Hg3SSe2 (Cmc21)

The starting structure is a calculated one from the Alexandria database (agm003418026).

We optimised the atoms and lattice with plane-wave PBEsol in our DFT code, keeping the symmetry. We then ran the hybrid HSE06 (VASP) on the result.

Computing times, on virtual CPUs of a shared AMD EPYC server
Method | k-points | One run
PBEsol (our DFT code) | 4×4×4 | 75 s on 1 CPU
r2SCAN (our DFT code) | 4×4×4 | 1.9 min on 1 CPU
HSE06 (VASP) | 2×2×2 | not given
HISS (our DFT code) | 2×2×2 | 80 s on 1 CPU
One run is the wall time to compute the 12-atom cell from scratch, at fixed geometry with those k-points, plus any analysis of its bands, orbitals and charges, which differs between methods.

Spin-orbit coupling is left out of the properties listed below, though the crystal holds Hg. The formation energy's elemental references include the S8 molecule. For the thermal conductivity, force constants were fitted to randomly displaced supercells, with k-meshes of their own, for the phonons' Boltzmann equation with three-phonon, four-phonon and isotope scattering. The crystal is perfect, ordered and at its 0 K volume, and conduction and scattering by electrons are left out. With PBEsol, half of about 90 measured crystals came within a fifth and nine in ten within a factor of 1.7, not counting the softest and most anharmonic, for which no value is given. Heat that tunnels between modes is added, by Wigner's formula. Where a gap was too narrow for Born charges, long-range dipole forces are left out, which in tests changed a value by up to about 10%. Where vibrations are sensitive to thermal motion, as here, PBEsol has typically come out a sixth too low. A random alloy can conduct several times less than an ordered one, and tens of times less if its masses differ widely.

The crystal is orthorhombic (Cmc21). Its primitive cell in POSCAR format:
Hg3SSe2
1.0
6.4148 -3.7012 0
6.4148 3.7012 0
0 0 6.9841
S Se Hg
2 4 6
Direct
0.1627 0.8373 0.6344
0.8373 0.1627 0.1344
0.4967 0.8332 0.1359
0.5033 0.1668 0.6359
0.1668 0.5033 0.1359
0.8332 0.4967 0.6359
0.1575 0.8425 0.9994
0.8425 0.1575 0.4994
0.4897 0.8337 0.5174
0.5103 0.1663 0.0174
0.1663 0.5103 0.5174
0.8337 0.4897 0.0174

Property | PBEsol | HSE06
Band gap (eV) | 0.00 | 0.15
Formation energy (eV/atom) | −0.200 | n/a
Volume per atom (Å³) | 27.64 | n/a
Mean lattice thermal conductivity at 300 K (W/(m K)) | 0.76 | n/a

It has no band gap in PBEsol. With a new fit of force constants to other supercells, with denser k-meshes, and a denser mesh of phonons, PBEsol gives a mean lattice thermal conductivity at 300 K of 0.85 W/(m K). SOGGA11 in the program VASP disagrees on the volume per atom, giving 31.31 Å³. The hybrid HISS in our DFT code disagrees on the band gap, giving 0.46 eV.

At 0 K, PBEsol finds no imaginary vibration at the zone centre.